Trigonal NaInSeTe from first principles

NaInSeTe was derived from LiInSeTe (R3m) by replacing Li by Na.

VASP relaxed the cell in r2SCAN, with PBE PAW potentials (Na_pv, Se, In_d, Te), a 520 eV cutoff, Gaussian smearing of 0.1 eV. That geometry also served for the hybrid HSE06 (VASP). A copy was also relaxed with PBEsol (Quantum ESPRESSO).

Computing times, on virtual CPUs of a shared Intel Xeon server
Method | k-points | One run
r2SCAN (VASP) | 10×10×10 | not given
r2SCAN (GPAW) | 10×10×10 | 7.6 min on 8 CPUs
PBEsol (Quantum ESPRESSO) | 10×10×10 | not given
r2SCAN+D3(BJ) (VASP) | 10×10×10 | not given
HSE06 (VASP) | 10×10×10 | not given
SCAN0 (VASP) | 4×4×4 | not given
One run is the wall time to compute the 4-atom cell from scratch, at fixed geometry with those k-points, plus any analysis of its bands, orbitals and charges, which differs between methods. HSE06 (VASP) takes its exact exchange from every second k-point along each axis. Semilocal runs correct the energies, forces and stresses of SCAN0 (VASP) for a coarse k-mesh, and a single run's time leaves them out.

Spin-orbit coupling is left out of the properties listed below, though the crystal holds Te.

data_NaInSeTe
_symmetry_space_group_name_H-M 'R3m'
_symmetry_Int_Tables_number 160
_cell_length_a 4.548
_cell_length_b 4.548
_cell_length_c 23.446
_cell_angle_alpha 90
_cell_angle_beta 90
_cell_angle_gamma 120
loop_
_atom_site_label
_atom_site_fract_x
_atom_site_fract_y
_atom_site_fract_z
Na1 0 0 0.0062
Se1 0 0 0.6387
In1 0 0 0.5336
Te1 0 0 0.1459

Na has 3 Se at 2.75 and 1 Te at 3.27 Å; In has 1 Se at 2.46 and 3 Te at 2.92 Å.

At 0 K, PBEsol finds no imaginary vibration at the zone centre.

Property | r2SCAN | HSE06 | PBEsol
Band gap (eV) | 0.81 | 1.27 | 0.39
Formation energy (eV/atom) | −0.802 | n/a | −0.568
Volume per atom (Å³) | 35.00 | n/a | 34.57
Harmonic-mean electron mass (m_e) | 0.150 | n/a | 0.113
Highest TO phonon at Γ (cm⁻¹) | n/a | n/a | 254

In r2SCAN the gap is direct; the valence edge is mainly Se p; the conduction edge is mainly In s and Te s. SCAN0 typically makes a semiconductor's gap 0.7 eV too wide. The hybrid SCAN0 in the program VASP disagrees on the band gap, giving 2.16 eV.